Relaxed structures: Co2Cu2Al

Films of Co2Cu2Al with (001) faces were cut to different thicknesses. Each has the bulk's composition, and bare surfaces. Indices refer to the conventional cell of the ordered crystal (I4/mmm). The in-plane lattice was held at the bulk's, and all atoms relaxed.

Co2Cu2Al (I4/mmm), spin-polarized, relaxed in PBEsol (VASP):
{"group": "I4/mmm", "cell": {"a": 2.802, "c": 14.2}, "sites": [["Al", "2a", 0, 0, 0], ["Co", "4e", 0, 0, 0.4011], ["Cu", "4e", 0, 0, 0.2005]]}

Co2Cu2Al (I4/mmm), spin-polarized, relaxed in LDA (our DFT code):
{"group": "I4/mmm", "cell": {"a": 2.763, "c": 14.073}, "sites": [["Al", "2a", 0, 0, 0], ["Co", "4e", 0, 0, 0.4009], ["Cu", "4e", 0, 0, 0.2008]]}

Co2Cu2Al (I4/mmm), spin-polarized, relaxed in r2SCAN (our DFT code) (doubtful):
{"group": "I4/mmm", "cell": {"a": 2.728, "c": 15.763}, "sites": [["Al", "2a", 0, 0, 0], ["Co", "4e", 0, 0, 0.3983], ["Cu", "4e", 0, 0, 0.201]]}

The (001) surface of Co2Cu2Al (I4/mmm), 7.1 Å film, spin-polarized, relaxed in PBEsol (VASP):
5
Lattice="2.8017 0 0 0 2.8017 0 0 0 18.6994" pbc="T T F"
Cu 1.401 1.401 6.532
Co 0 0 7.946
Al 1.401 1.401 9.35
Co 0 0 10.753
Cu 1.401 1.401 12.167

The (001) surface of Co2Cu2Al (I4/mmm), 7.1 Å film, spin-polarized, relaxed in LDA (our DFT code):
5
Lattice="2.7633 0 0 0 2.7633 0 0 0 18.6994" pbc="T T F"
Cu 1.382 1.382 6.56
Co 0 0 7.957
Al 1.382 1.382 9.35
Co 0 0 10.742
Cu 1.382 1.382 12.139

The (001) surface of Co2Cu2Al (I4/mmm), 7.1 Å film, spin-polarized, relaxed in r2SCAN (our DFT code) (doubtful):
5
Lattice="2.7287 0 0 0 2.7287 0 0 0 18.6994" pbc="T T F"
Cu 1.364 1.364 6.208
Co 0 0 7.733
Al 1.364 1.364 9.35
Co 0 0 10.967
Cu 1.364 1.364 12.492

The (001) surface of Co2Cu2Al (I4/mmm), 14.2 Å film, spin-polarized, relaxed in PBEsol (VASP):
10
Lattice="2.8017 0 0 0 2.8017 0 0 0 25.8017" pbc="T T F"
Cu 1.401 1.401 6.537
Co 0 0 7.942
Al 1.401 1.401 9.372
Co 0 0 10.756
Cu 1.401 1.401 12.199
Cu 0 0 13.603
Co 1.401 1.401 15.045
Al 0 0 16.43
Co 1.401 1.401 17.86
Cu 0 0 19.264

The (001) surface of Co2Cu2Al (I4/mmm), 14.2 Å film, spin-polarized, relaxed in LDA (our DFT code):
10
Lattice="2.7633 0 0 0 2.7633 0 0 0 25.8017" pbc="T T F"
Cu 1.382 1.382 6.6
Co 0 0 7.988
Al 1.382 1.382 9.403
Co 0 0 10.778
Cu 1.382 1.382 12.211
Cu 0 0 13.591
Co 1.382 1.382 15.024
Al 0 0 16.399
Co 1.382 1.382 17.814
Cu 0 0 19.202

The (001) surface of Co2Cu2Al (I4/mmm), 21.3 Å film, spin-polarized, relaxed in PBEsol (our DFT code):
15
Lattice="2.7992 0 0 0 2.7992 0 0 0 32.9041" pbc="T T F"
Cu 1.4 1.4 6.534
Co 0 0 7.94
Al 1.4 1.4 9.37
Co 0 0 10.756
Cu 1.4 1.4 12.201
Cu 0 0 13.603
Co 1.4 1.4 15.047
Al 0 0 16.452
Co 1.4 1.4 17.857
Cu 0 0 19.301
Cu 1.4 1.4 20.703
Co 0 0 22.148
Al 1.4 1.4 23.535
Co 0 0 24.964
Cu 1.4 1.4 26.37

The (001) surface of Co2Cu2Al (I4/mmm), 21.3 Å film, spin-polarized, relaxed in LDA (our DFT code):
15
Lattice="2.7633 0 0 0 2.7633 0 0 0 32.9041" pbc="T T F"
Cu 1.382 1.382 6.632
Co 0 0 8.02
Al 1.382 1.382 9.435
Co 0 0 10.811
Cu 1.382 1.382 12.244
Cu 0 0 13.627
Co 1.382 1.382 15.059
Al 0 0 16.452
Co 1.382 1.382 17.845
Cu 0 0 19.278
Cu 1.382 1.382 20.66
Co 0 0 22.093
Al 1.382 1.382 23.469
Co 0 0 24.884
Cu 1.382 1.382 26.272
